Relaxed structures: ScInN2

In ScInN2, one Sc atom in 8 was replaced by Al or Ti. All runs used one cell of 32 atoms, in which the atoms and the lattice relaxed.

Al substituting for Sc in ScInN2 (P4/mmm), 1 in 8, relaxed in PBE (Quantum ESPRESSO):
{"group": "I4/mmm", "cell": {"a": 9.161, "c": 9.234}, "sites": [["Al", "2a", 0, 0, 0], ["In", "16n", 0, 0.2492, 0.2489], ["N", "4d", 0, 0.5, 0.25], ["N", "4e", 0, 0, 0.2317], ["N", "8f", 0.25, 0.25, 0.25], ["N", "8i", 0, 0.2449, 0], ["N", "8j", 0, 0.2484, 0.5], ["Sc", "2b", 0, 0, 0.5], ["Sc", "4c", 0, 0.5, 0], ["Sc", "8h", 0.2475, 0.2475, 0]]}

Ti substituting for Sc in ScInN2 (P4/mmm), 1 in 8, spin-polarized, relaxed in PBE (Quantum ESPRESSO):
{"group": "I4/mmm", "cell": {"a": 9.158, "c": 9.282}, "sites": [["In", "16n", 0, 0.2501, 0.251], ["N", "4d", 0, 0.5, 0.25], ["N", "4e", 0, 0, 0.2369], ["N", "8f", 0.25, 0.25, 0.25], ["N", "8i", 0, 0.2433, 0], ["N", "8j", 0, 0.249, 0.5], ["Sc", "2b", 0, 0, 0.5], ["Sc", "4c", 0, 0.5, 0], ["Sc", "8h", 0.2474, 0.2474, 0], ["Ti", "2a", 0, 0, 0]]}
